Relaxed structures: Cu2ZnGeTe3Se

The Se and Te atoms of Cu2ZnGeTe3Se were arranged in different patterns on the sites that they share. All patterns used one cell of 16 atoms with 8 of these sites, and the atoms and the lattice relaxed.

Cu2ZnGeTe3Se (Cm), Cm order with 50% unlike pairs, relaxed in r2SCAN (VASP):
{"group": "Cm", "cell": {"a": 8.362, "b": 8.395, "c": 7.199, "beta": 125.25}, "sites": [["Cu", "4b", 0.0027, 0.2634, 0.5105], ["Ge", "2a", 0.0083, 0.5, 0.992], ["Se", "2a", 0.1192, 0.5, 0.7416], ["Te", "2a", 0.1206, 0, 0.7295], ["Te", "4b", 0.13, 0.251, 0.2628], ["Zn", "2a", 0.4866, 0.5, 0.9904]]}

Cu2ZnGeTe3Se (Cm), Cm order with 50% unlike pairs, relaxed in PBEsol (VASP):
{"group": "Cm", "cell": {"a": 8.331, "b": 8.351, "c": 7.136, "beta": 125.4}, "sites": [["Cu", "4b", 0.0029, 0.2634, 0.5107], ["Ge", "2a", 0.0087, 0.5, 0.9927], ["Se", "2a", 0.1192, 0.5, 0.7379], ["Te", "2a", 0.1183, 0, 0.7276], ["Te", "4b", 0.1315, 0.2492, 0.2659], ["Zn", "2a", 0.485, 0.5, 0.9887]]}

Cu2ZnGeTe3Se (Cm), P1 order with 50% unlike pairs, relaxed in r2SCAN (VASP):
{"group": "Cm", "cell": {"a": 8.357, "b": 8.397, "c": 7.2, "beta": 125.23}, "sites": [["Cu", "4b", 0.497, 0.237, 0.4896], ["Ge", "2a", 0.4914, 0, 0.0075], ["Se", "2a", 0.3812, 0, 0.2587], ["Te", "2a", 0.3793, 0.5, 0.2699], ["Te", "4b", 0.3698, 0.2492, 0.7371], ["Zn", "2a", 0.0147, 0, 0.0106]]}

Cu2ZnGeTe3Se (Cm), P1 order with 50% unlike pairs, relaxed in PBEsol (VASP):
{"group": "Cm", "cell": {"a": 8.307, "b": 8.367, "c": 7.135, "beta": 125.3}, "sites": [["Cu", "4b", 0.4966, 0.2364, 0.4886], ["Ge", "2a", 0.4912, 0, 0.0069], ["Se", "2a", 0.3812, 0, 0.2623], ["Te", "2a", 0.3821, 0.5, 0.273], ["Te", "4b", 0.3687, 0.2509, 0.7347], ["Zn", "2a", 0.0149, 0, 0.0114]]}

Cu2ZnGeTe3Se (Amm2), Cm order with 42% unlike pairs, relaxed in PBEsol (VASP):
{"group": "Amm2", "cell": {"a": 8.34, "b": 8.354, "c": 11.637}, "sites": [["Cu", "8f", 0.2496, 0.2362, 0.7445], ["Ge", "2a", 0, 0, 0.0005], ["Ge", "2b", 0.5, 0, 0.5075], ["Se", "4c", 0.253, 0, 0.6307], ["Te", "4c", 0.2494, 0, 0.1367], ["Te", "4d", 0, 0.2493, 0.3671], ["Te", "4e", 0.5, 0.2496, 0.867], ["Zn", "2a", 0, 0, 0.5096], ["Zn", "2b", 0.5, 0, 0.0014]]}

Cu2ZnGeTe3Se (P1), P1 order with 42% unlike pairs, relaxed in r2SCAN (VASP):
16
Lattice="2.9624 2.9495 -5.8777 2.9631 2.9738 5.8903 5.9252 -5.9229 -0.0119" pbc="T T T"
Te 7.445 -1.494 -1.582
Te 4.416 1.52 -1.581
Zn 0.116 0.015 0.036
Zn 5.917 -0.001 -0.039
Ge 2.913 2.909 0.058
Se 1.541 1.485 1.511
Te 4.411 -1.472 1.556
Te 7.375 1.49 1.566
Te 4.455 4.397 1.583
Cu 6.021 -3.024 2.814
Cu 8.897 0 2.928
Cu 2.986 0.158 2.965
Cu 5.853 2.873 3.067
Te 7.394 -1.473 4.325
Se 4.423 1.496 4.4
Ge 5.834 0.07 5.835

Cu2ZnGeTe3Se (P1), P1 order with 42% unlike pairs, relaxed in PBEsol (VASP):
16
Lattice="2.9488 2.9349 -5.814 2.9472 2.9597 5.8256 5.9014 -5.8999 -0.0132" pbc="T T T"
Te 7.405 -1.474 -1.575
Te 4.403 1.51 -1.577
Ge 8.795 -3.004 0.047
Zn 0.122 0.005 0.028
Zn 5.882 -0.001 -0.034
Se 1.52 1.459 1.515
Te 4.397 -1.467 1.559
Te 7.333 1.476 1.564
Te 4.443 4.388 1.578
Cu 6 -3.02 2.779
Cu 8.859 0.001 2.895
Cu 2.969 0.157 2.926
Cu 5.824 2.865 3.035
Te 7.37 -1.48 4.262
Se 4.394 1.492 4.325
Ge 5.808 0.064 5.768
